Relaxed structures: CaAgP

In CaAgP, one Ag atom in 9 was replaced by Zn or Cd. All runs used one cell of 27 atoms, in which the atoms and the lattice relaxed.

Zn substituting for Ag in CaAgP (P-62m), 1 in 9, relaxed in PBEsol (VASP):
27
Lattice="3.4401 -5.9939 -4.1666 -6.8889 0 -4.1738 3.4401 5.9939 -4.1666" pbc="T T T"
P 0.069 0 -10.488
Ag -0.864 -1.511 -8.337
Ag 1.715 0 -8.349
Ag -0.864 1.511 -8.337
Ca 1.416 -2.474 -6.257
Ca -2.867 0 -6.274
P -0.018 0 -6.266
Ca 4.049 0 -6.259
Ca 1.416 2.474 -6.257
Ca -2.029 -3.485 -6.241
Ca -2.029 3.485 -6.241
Ag 2.585 -4.474 -4.168
P -0.006 -3.988 -4.168
P 3.44 -1.991 -4.174
P -3.487 -1.934 -4.159
Ag -0.867 -1.486 -4.172
Zn -5.223 0 -4.162
Ag 1.72 0 -4.179
Ag -0.867 1.486 -4.172
P -3.487 1.934 -4.159
P 3.44 1.991 -4.174
P -0.006 3.988 -4.168
Ag 2.585 4.474 -4.168
Ca 1.418 -2.488 -2.089
Ca -2.825 0 -2.056
Ca 1.418 2.488 -2.089
P 0.075 0 -2.013

Cd substituting for Ag in CaAgP (P-62m), 1 in 9, relaxed in PBEsol (VASP):
27
Lattice="3.4759 -5.9981 -4.1822 -6.9525 0 -4.1828 3.4759 5.9981 -4.1822" pbc="T T T"
P -0.015 0 -10.416
P -3.471 -2.01 -8.362
Ag -0.879 -1.514 -8.351
Ag 1.747 0 -8.367
Ag -0.879 1.514 -8.351
P -3.471 2.01 -8.362
Ca -2.045 -3.505 -6.254
Ca 1.442 -2.475 -6.271
Ca -2.849 0 -6.298
P 0.004 0 -6.279
Ca 4.068 0 -6.268
Ca 1.442 2.475 -6.271
Ca -2.045 3.505 -6.254
Ag 2.587 -4.488 -4.184
P 0 -4.001 -4.185
P -3.455 -2.007 -4.178
Ag -0.86 -1.507 -4.202
Cd -5.273 0 -4.185
Ag 1.759 0 -4.181
Ag -0.86 1.507 -4.202
P -3.455 2.007 -4.178
P 0 4.001 -4.185
Ag 2.587 4.488 -4.184
Ca 1.43 -2.502 -2.111
Ca -2.849 0 -2.07
P 0 0 -2.131
Ca 1.43 2.502 -2.111
